Relaxed structures: Ba2P7I

One point defect at a time was put into Ba2P7I: P vacancy (site 5 of 5); Ba vacancy (next to 1 I and 10 P). The perfect cell has 40 atoms. Its lattice was held, and the atoms relaxed.

Ba2P7I (P21/m), relaxed in r2SCAN:
{"group": "P2_1/m", "cell": {"a": 6.429, "b": 7.011, "c": 12.172, "beta": 95.79}, "sites": [["Ba", "2e", 0.0774, 0.75, 0.3607], ["Ba", "2e", 0.3016, 0.75, 0.9508], ["I", "2e", 0.1566, 0.25, 0.9131], ["P", "2e", 0.1649, 0.25, 0.2259], ["P", "2e", 0.1674, 0.25, 0.4059], ["P", "2e", 0.4987, 0.75, 0.5539], ["P", "4f", 0.3667, 0.5833, 0.6869], ["P", "4f", 0.3677, 0.0083, 0.1998]]}

Ba2P7I (P21/m), relaxed in PBEsol:
{"group": "P2_1/m", "cell": {"a": 6.28, "b": 6.85, "c": 11.969, "beta": 95.91}, "sites": [["Ba", "2e", 0.0743, 0.75, 0.3608], ["Ba", "2e", 0.3039, 0.75, 0.9502], ["I", "2e", 0.1565, 0.25, 0.9133], ["P", "2e", 0.158, 0.25, 0.4052], ["P", "2e", 0.1591, 0.25, 0.2226], ["P", "2e", 0.4996, 0.25, 0.4485], ["P", "4f", 0.3621, 0.5789, 0.6861], ["P", "4f", 0.3663, 0.0019, 0.1977]]}

A neutral P vacancy (site 5 of 5) in Ba2P7I (P21/m), 40-atom cell, spin-polarized, relaxed in r2SCAN:
39
Lattice="-6.4291 7.0112 -0.0061 -6.4291 -7.0112 -0.0061 5.1899 0 12.1148" pbc="T T T"
Ba -8.416 -1.758 0.601
Ba -1.954 -1.775 0.619
I -7.545 1.742 1.046
I -7.523 -5.222 1.077
P -4.35 -0.023 2.294
P -4.311 -3.413 2.425
P -10.747 -0.048 2.434
P -4.298 3.579 2.462
P -5.662 -1.72 2.677
P -5.647 5.265 2.767
P -2.776 -0.462 3.683
P -2.755 -2.818 3.785
P -9.186 -0.553 3.823
P -2.747 4.123 3.846
Ba -6.378 1.76 4.361
Ba 0.077 1.776 4.393
P -5.879 -1.647 4.854
P -5.87 5.28 4.949
P -3.781 -1.565 5.315
P -3.774 5.299 5.447
P -3.842 -4.775 6.65
P -3.894 1.7 6.699
P -1.896 -5.412 7.247
P -1.792 1.664 7.196
Ba -1.557 -1.977 7.668
Ba -7.71 -1.846 7.748
P -4.702 -3.673 8.186
P -4.936 0.548 8.305
P -4.901 2.877 8.308
P -2.105 -5.446 9.445
P -2.012 1.661 9.367
P -3.377 -0.017 9.676
P -3.333 3.367 9.702
P -3.332 -3.673 9.836
P 3.165 -0.153 9.829
I -0.126 -1.774 10.938
I -0.078 5.175 11.078
Ba -5.672 1.723 11.512
Ba 0.779 1.656 11.491

A neutral P vacancy (site 5 of 5) in Ba2P7I (P21/m), 40-atom cell, spin-polarized, relaxed in PBEsol:
39
Lattice="-6.2796 6.8498 0.003 -6.2796 -6.8498 0.003 5.0523 0 11.9034" pbc="T T T"
Ba -8.239 -1.725 0.612
Ba -1.937 -1.717 0.602
I -7.383 1.704 1.041
I -7.357 -5.12 1.06
P -4.278 0.024 2.241
P -4.196 -3.371 2.396
P -10.504 -0.012 2.382
P -4.216 3.445 2.381
P -5.564 -1.69 2.63
P -5.554 5.139 2.685
P -2.696 -0.382 3.632
P -2.647 -2.745 3.757
P -8.94 -0.529 3.77
P -2.662 3.976 3.773
Ba -6.268 1.726 4.301
Ba 0.064 1.736 4.328
P -5.79 -1.612 4.805
P 0.489 -1.703 4.859
P -3.693 -1.484 5.276
P -3.697 5.152 5.372
P -3.672 -4.579 6.471
P -3.815 1.668 6.568
P -8.065 1.535 7.138
P -1.718 1.633 7.084
Ba -1.501 -1.97 7.547
Ba -7.541 -1.803 7.624
P -4.555 -3.492 8.025
P -4.873 0.516 8.17
P -4.842 2.845 8.176
P -1.957 1.629 9.25
P -2.018 -5.405 9.337
P -3.312 -0.061 9.545
P 2.941 -0.191 9.58
P -3.276 3.339 9.586
P -3.231 -3.602 9.713
I -0.159 -1.762 10.79
I -0.099 5.054 10.878
Ba 0.735 1.618 11.291
Ba -5.543 1.676 11.342

A neutral Ba vacancy (next to 1 I and 10 P) in Ba2P7I (P21/m), 40-atom cell, spin-polarized, relaxed in r2SCAN:
39
Lattice="-6.4291 7.0112 -0.0061 -6.4291 -7.0112 -0.0061 5.1899 0 12.1148" pbc="T T T"
Ba -8.382 -1.761 0.547
Ba -1.953 -1.745 0.553
I -7.537 1.753 1.067
I -1.194 1.753 1.132
P -4.335 -3.493 2.423
P -4.311 -0.219 2.354
P -10.764 -0.013 2.417
P -4.311 3.725 2.354
P -5.735 -1.82 2.787
P -5.735 5.326 2.787
P -2.784 -2.996 3.841
P -2.717 -0.709 3.767
P -9.213 -0.51 3.835
P -2.717 4.214 3.767
Ba -6.275 1.753 4.359
P -5.885 -1.679 4.947
P -5.885 5.184 4.947
P -3.803 -1.749 5.416
P -3.803 5.254 5.416
P -3.884 -5.258 6.616
P -3.838 1.753 6.716
P -1.795 -5.258 7.164
P -1.747 1.753 7.216
Ba -7.74 -1.831 7.709
Ba -1.311 -1.675 7.716
P -4.892 -4.109 8.258
P -4.914 0.597 8.307
P 1.537 0.603 8.264
P -4.914 2.909 8.307
P -1.967 -5.258 9.342
P -1.994 1.753 9.384
P -3.341 -3.59 9.676
P -3.377 0.093 9.738
P 3.088 0.084 9.682
P -3.377 3.413 9.738
I -0.099 -1.755 11.032
I -0.099 5.261 11.032
Ba -5.757 1.753 11.547
Ba 0.793 1.753 11.533

A neutral Ba vacancy (next to 1 I and 10 P) in Ba2P7I (P21/m), 40-atom cell, spin-polarized, relaxed in PBEsol:
39
Lattice="-6.2796 6.8498 0.003 -6.2796 -6.8498 0.003 5.0523 0 11.9034" pbc="T T T"
Ba -8.207 -1.704 0.563
Ba -1.928 -1.721 0.56
I -7.371 1.712 1.044
I -1.168 1.712 1.143
P -4.217 -0.197 2.302
P -4.217 3.622 2.302
P -4.238 -3.479 2.37
P -10.518 0.055 2.373
P -5.639 -1.804 2.724
P -5.639 5.229 2.724
P -2.617 -0.677 3.719
P -2.617 4.102 3.719
P -2.692 -2.972 3.796
P -8.972 -0.453 3.799
Ba -6.151 1.712 4.282
P -5.806 -1.649 4.878
P -5.806 5.074 4.878
P -3.725 -1.721 5.365
P -3.725 5.146 5.365
P -3.816 -5.137 6.473
P -3.75 1.712 6.568
P -1.728 -5.137 7.032
P -1.657 1.712 7.069
Ba -7.541 -1.769 7.608
Ba -1.261 -1.656 7.605
P -4.832 -3.983 8.112
P -4.843 0.55 8.148
P 1.447 0.558 8.109
P -4.843 2.875 8.148
P -1.905 -5.137 9.204
P -1.916 1.712 9.232
P -3.284 -3.473 9.543
P 2.995 0.048 9.54
P -3.308 0.059 9.592
P -3.308 3.365 9.592
I -0.11 -1.717 10.856
I -0.11 5.142 10.856
Ba -5.623 1.712 11.347
Ba 0.766 1.712 11.347
